Relaxed structures: Co2Ni3

Films of Co2Ni3 with (001) faces were cut to different thicknesses. Each has the bulk's composition, and bare surfaces. Indices refer to the conventional cell of the ordered crystal (Immm). On the cubic axes of the simpler crystal in which Co and Ni aren't told apart, (001) is of the type {110}. The in-plane lattice was held at the bulk's, and all atoms relaxed.

The (001) surface of Co2Ni3 (Immm), 6.1 Å film, spin-polarized, relaxed in PBEsol (VASP):
5
Lattice="3.4735 0 0 0 2.4359 0 0 0 17.9278" pbc="T T F"
Co 0 0 6.62
Ni 1.737 1.218 7.673
Ni 0 0 8.964
Ni 1.737 1.218 10.254
Co 0 0 11.308

The (001) surface of Co2Ni3 (Immm), 12.2 Å film, spin-polarized, relaxed in PBEsol (VASP):
10
Lattice="3.4735 0 0 0 2.4359 0 0 0 24.0508" pbc="T T F"
Co 0 0 6.618
Ni 1.737 1.218 7.679
Ni 0 0 8.974
Ni 1.737 1.218 10.201
Co 0 0 11.417
Co 1.737 1.218 12.633
Ni 0 0 13.849
Ni 1.737 1.218 15.077
Ni 0 0 16.372
Co 1.737 1.218 17.433

The (001) surface of Co2Ni3 (Immm), 18.4 Å film, spin-polarized, relaxed in PBEsol (VASP):
15
Lattice="3.4735 0 0 0 2.4359 0 0 0 30.1738" pbc="T T F"
Co 0 0 6.621
Ni 1.737 1.218 7.681
Ni 0 0 8.974
Ni 1.737 1.218 10.203
Co 0 0 11.418
Co 1.737 1.218 12.622
Ni 0 0 13.857
Ni 1.737 1.218 15.087
Ni 0 0 16.317
Co 1.737 1.218 17.551
Co 0 0 18.756
Ni 1.737 1.218 19.971
Ni 0 0 21.2
Ni 1.737 1.218 22.493
Co 0 0 23.553
